Relaxed structures: ZrPd14Sn

One point defect at a time was put into ZrPd14Sn: Pd vacancy (site 1 of 5); Pd vacancy (site 4 of 5). The perfect cell has 32 atoms. Its lattice was held, and the atoms relaxed.

ZrPd14Sn (P4/mmm), relaxed in r2SCAN:
{"group": "P4/mmm", "cell": {"a": 5.618, "c": 7.847}, "sites": [["Pd", "1b", 0, 0, 0.5], ["Pd", "1d", 0.5, 0.5, 0.5], ["Pd", "2e", 0, 0.5, 0.5], ["Pd", "2f", 0, 0.5, 0], ["Pd", "8r", 0.2489, 0.2489, 0.2499], ["Sn", "1c", 0.5, 0.5, 0], ["Zr", "1a", 0, 0, 0]]}

ZrPd14Sn (P4/mmm), relaxed in PBEsol:
{"group": "P4/mmm", "cell": {"a": 5.562, "c": 7.817}, "sites": [["Pd", "1b", 0, 0, 0.5], ["Pd", "1d", 0.5, 0.5, 0.5], ["Pd", "2e", 0, 0.5, 0.5], ["Pd", "2f", 0, 0.5, 0], ["Pd", "8r", 0.249, 0.249, 0.2512], ["Sn", "1c", 0.5, 0.5, 0], ["Zr", "1a", 0, 0, 0]]}

A neutral Pd vacancy (site 1 of 5) in ZrPd14Sn (P4/mmm), 32-atom cell, relaxed in r2SCAN:
{"group": "I4/mmm", "cell": {"a": 7.945, "c": 15.694}, "sites": [["Pd", "2b", 0, 0, 0.5], ["Pd", "4c", 0, 0.5, 0], ["Pd", "8f", 0.25, 0.25, 0.25], ["Pd", "8h", 0.2489, 0.2489, 0], ["Pd", "16n", 0, 0.2463, 0.123], ["Pd", "16n", 0, 0.2503, 0.3751], ["Sn", "4d", 0, 0.5, 0.25], ["Zr", "4e", 0, 0, 0.2496]]}

A neutral Pd vacancy (site 1 of 5) in ZrPd14Sn (P4/mmm), 32-atom cell, relaxed in PBEsol:
{"group": "I4/mmm", "cell": {"a": 7.865, "c": 15.635}, "sites": [["Pd", "2b", 0, 0, 0.5], ["Pd", "4c", 0, 0.5, 0], ["Pd", "8f", 0.25, 0.25, 0.25], ["Pd", "8h", 0.2491, 0.2491, 0], ["Pd", "16n", 0, 0.2462, 0.1222], ["Pd", "16n", 0, 0.2504, 0.3757], ["Sn", "4d", 0, 0.5, 0.25], ["Zr", "4e", 0, 0, 0.2495]]}

A neutral Pd vacancy (site 4 of 5) in ZrPd14Sn (P4/mmm), 32-atom cell, relaxed in r2SCAN:
{"group": "Fmmm", "cell": {"a": 11.236, "b": 11.236, "c": 15.694}, "sites": [["Pd", "4b", 0, 0, 0.5], ["Pd", "8c", 0, 0.25, 0.25], ["Pd", "8d", 0.25, 0, 0.25], ["Pd", "8e", 0.25, 0.25, 0], ["Pd", "8f", 0.25, 0.25, 0.25], ["Pd", "8i", 0, 0, 0.2499], ["Pd", "32p", 0.1235, 0.1228, 0.1229], ["Pd", "32p", 0.1262, 0.1248, 0.3755], ["Sn", "8h", 0, 0.2455, 0], ["Zr", "8g", 0.2441, 0, 0]]}

A neutral Pd vacancy (site 4 of 5) in ZrPd14Sn (P4/mmm), 32-atom cell, relaxed in PBEsol:
{"group": "Fmmm", "cell": {"a": 11.123, "b": 11.123, "c": 15.635}, "sites": [["Pd", "4b", 0, 0, 0.5], ["Pd", "8c", 0, 0.25, 0.25], ["Pd", "8d", 0.25, 0, 0.25], ["Pd", "8e", 0.25, 0.25, 0], ["Pd", "8f", 0.25, 0.25, 0.25], ["Pd", "8i", 0, 0, 0.2503], ["Pd", "32p", 0.1238, 0.1231, 0.1242], ["Pd", "32p", 0.126, 0.1248, 0.3751], ["Sn", "8h", 0, 0.2439, 0], ["Zr", "8g", 0.2434, 0, 0]]}
